Crystal record: Nb3MoCo3Al (P-6m2)

This crystal was derived from Ti3MoCo3Al (P-6m2; itself made from Co3Al by substitution) by replacing Ti by Nb.

We optimised the atoms and lattice with plane-wave r2SCAN in VASP, keeping the symmetry. We then ran the hybrid HSE06 (VASP) on the result. For comparison we relaxed it with PBEsol (VASP) and the machine-learned potential PET-OMat-S.

Computing times, on virtual CPUs of a shared Intel Xeon server
Method | k-points | One run
r2SCAN (VASP) | 8×8×10 | not given
r2SCAN (GPAW) | 8×8×10 | 4.8 min on 8 CPUs
PBEsol (VASP) | 8×8×10 | not given
HSE06 (VASP) | 6×6×8 | not given
PET-OMat-S | n/a | under 1 s on 1 CPU
One run is the wall time to compute the 8-atom cell from scratch, at fixed geometry with those k-points, plus any analysis of its bands, orbitals and charges, which differs between methods. HSE06 (VASP) takes its exact exchange from every second k-point along each axis.

A machine-learned potential finds that this structure, once disturbed, distorts and gains at least 274 meV per atom. The properties listed below are for a state with no moment on Co. HSE06 tends to make a metal's bands too wide and its moments too large, so a GGA is often nearer to measurement. The density of states is a broadened average over interpolated bands, and can be 20% or more from the value at the Fermi level itself.

The crystal is hexagonal (P-6m2). Its primitive cell in JSON:
{"lattice_angstrom": [[5.708, 0.0, 0.0], [-2.854, 4.9433, 0.0], [0.0, 0.0, 4.0937]], "species": ["Al", "Nb", "Nb", "Nb", "Co", "Co", "Co", "Mo"], "fractional": [[0.3333, 0.6667, 0.5], [0.8392, 0.6784, 0.5], [0.3216, 0.1608, 0.5], [0.8392, 0.1608, 0.5], [0.1839, 0.3678, 0.0], [0.6322, 0.8161, 0.0], [0.1839, 0.8161, 0.0], [0.6667, 0.3333, 0.0]]}

Method | Formation energy (eV/atom) | Volume per atom (Å³) | Density of states at E_F (states/eV per atom)
r2SCAN | 0.248 | 14.44 | 0.80
HSE06 | n/a | n/a | 0.54
PBEsol | 0.127 | 14.16 | 0.82
PET-OMat-S | 0.142 | 14.86 | n/a

It has no band gap in r2SCAN, and the states at the Fermi level are mainly Co d and Nb d. It has none in HSE06 either.

At 0 K, PET-OMat-S finds it unstable against strain. In r2SCAN it is unstable against its elements.